Relaxed structures: VHf2NbO8

In VHf2NbO8, every V atom was replaced by Ti or Fe. Each began in the structure of VHf2NbO8, and the atoms and the lattice relaxed within its symmetry.

FeHf2NbO8 (Cmm2), spin-polarized, relaxed in r2SCAN (VASP):
{"group": "Cmm2", "cell": {"a": 6.69, "b": 6.755, "c": 6.256}, "sites": [["Fe", "2a", 0, 0, 0.501], ["Hf", "2a", 0, 0, 0.9993], ["Hf", "2b", 0, 0.5, 0.751], ["Nb", "2b", 0, 0.5, 0.2622], ["O", "4d", 0.194, 0, 0.7439], ["O", "4d", 0.2019, 0, 0.2524], ["O", "4e", 0, 0.305, 0.4892], ["O", "4e", 0, 0.3073, 0.0078]]}

FeHf2NbO8 (Cmm2), spin-polarized, relaxed in LDA (SIESTA):
{"group": "Cmm2", "cell": {"a": 6.631, "b": 6.681, "c": 6.197}, "sites": [["Fe", "2a", 0, 0, 0.5005], ["Hf", "2a", 0, 0, 0.9992], ["Hf", "2b", 0, 0.5, 0.7496], ["Nb", "2b", 0, 0.5, 0.2614], ["O", "4d", 0.1938, 0, 0.7429], ["O", "4d", 0.2013, 0, 0.2536], ["O", "4e", 0, 0.3032, 0.4902], ["O", "4e", 0, 0.3071, 0.0078]]}
